Relaxed structures: CrAu5

In CrAu5, every Au atom was replaced by Cu or Pt. Each began in the structure of CrAu5, and the atoms and the lattice relaxed within its symmetry.

CrAu5 (started in Pm), spin-polarized, unstable to distortion according to a learned potential, relaxed in HSE06:
{"group": "Cm", "cell": {"a": 5.849, "b": 9.561, "c": 7.616, "beta": 101.74}, "sites": [["Au", "2a", 0.1674, 0.5, 0.6713], ["Au", "2a", 0.1674, 0, 0.6713], ["Au", "2a", 0.3314, 0, 0.3263], ["Au", "2a", 0.3314, 0.5, 0.3263], ["Au", "4b", 0.1103, 0.25, 0.4376], ["Au", "4b", 0.2769, 0.25, 0.102], ["Au", "4b", 0.4434, 0.25, 0.7733], ["Cr", "2a", 0.4981, 0.5, 0.9995], ["Cr", "2a", 0.4983, 0, 0.9995]]}

CrCu5 (started in Cm), spin-polarized, unstable to distortion according to a learned potential, relaxed in HSE06:
{"group": "Pm", "cell": {"a": 2.599, "b": 4.304, "c": 6.929, "beta": 100.11}, "sites": [["Cr", "1a", 0.9938, 0, 0.0037], ["Cu", "1a", 0.3301, 0, 0.6629], ["Cu", "1a", 0.6701, 0, 0.3453], ["Cu", "1b", 0.1228, 0.5, 0.2318], ["Cu", "1b", 0.4435, 0.5, 0.8857], ["Cu", "1b", 0.7847, 0.5, 0.5606]]}

CrPt5 (Pm), held on the lattice of CrAu5, spin-polarized, relaxed in PBEsol:
{"group": "Pm", "cell": {"a": 2.864, "b": 4.732, "c": 7.49, "beta": 100.66}, "sites": [["Cr", "1a", 0.9988, 0, 0.9951], ["Pt", "1a", 0.3405, 0, 0.6782], ["Pt", "1a", 0.6492, 0, 0.3037], ["Pt", "1b", 0.12, 0.5, 0.2398], ["Pt", "1b", 0.4511, 0.5, 0.9026], ["Pt", "1b", 0.7854, 0.5, 0.5706]]}
